AuAgCuIn3 (C2/m)

The starting structure is that of AgIn2 (I4/mcm), with 1/4 of the In replaced by Au and 1/2 of the Ag replaced by Cu in one ordered arrangement.

Method
We optimised the atoms and lattice with plane-wave r2SCAN, keeping the symmetry. For comparison we relaxed it with PBEsol and the machine-learned potential MACE-MPA-0.

Computing times, on virtual CPUs of a shared AMD EPYC server
Method | k-points | One run
r2SCAN | 7×7×4 | 80 s on 2 CPUs
PBEsol | 7×7×4 | 1.7 min on 2 CPUs
r2SCAN+SOC | 7×7×4 | 2 min on 4 CPUs
HSE06 | 7×7×4 | 65 s on 12 CPUs
MACE-MPA-0 | n/a | under 1 s on 1 CPU
One run is the wall time to compute the 12-atom cell from scratch, at fixed geometry with those k-points, plus any analysis of its bands, orbitals and charges, which differs between methods.

The density of states is a broadened average over interpolated bands, and can be 20% or more from the value at the Fermi level itself.

Properties
Property | r2SCAN | PBEsol | MACE-MPA-0
Formation energy (eV/atom) | −0.025 | −0.026 | −0.029
Volume per atom (Å³) | 19.94 | 19.37 | 20.56
Bulk modulus (GPa) | n/a | n/a | 62
Density of states within 0.4 eV of E_F (states/eV per atom) | 0.31 | 0.32 | n/a
Highest phonon at Γ (cm⁻¹) | n/a | 201 | 180

It has no band gap in r2SCAN. It has none in HSE06 either.

Stability
At 0 K, MACE-MPA-0 finds no imaginary vibration in a supercell of 48 atoms.

Structure
The crystal is monoclinic (C2/m). Its primitive cell in extended XYZ format, in Å:
12
Lattice="4.6119 -2.8033 -0.3189 4.6119 2.8033 -0.3189 -0.6553 0 9.2996" pbc="T T T"
Cu 4.612 1.484 -0.319
Cu 4.612 -1.484 -0.319
Ag 4.284 -1.395 4.331
Ag 4.284 1.395 4.331
In 2.032 0 5.518
In 1.636 0 8.48
In 7.677 0 6.385
In 0.891 0 2.276
In 6.933 0 0.182
In 6.537 0 3.144
Au 4.761 0 6.871
Au 3.808 0 1.791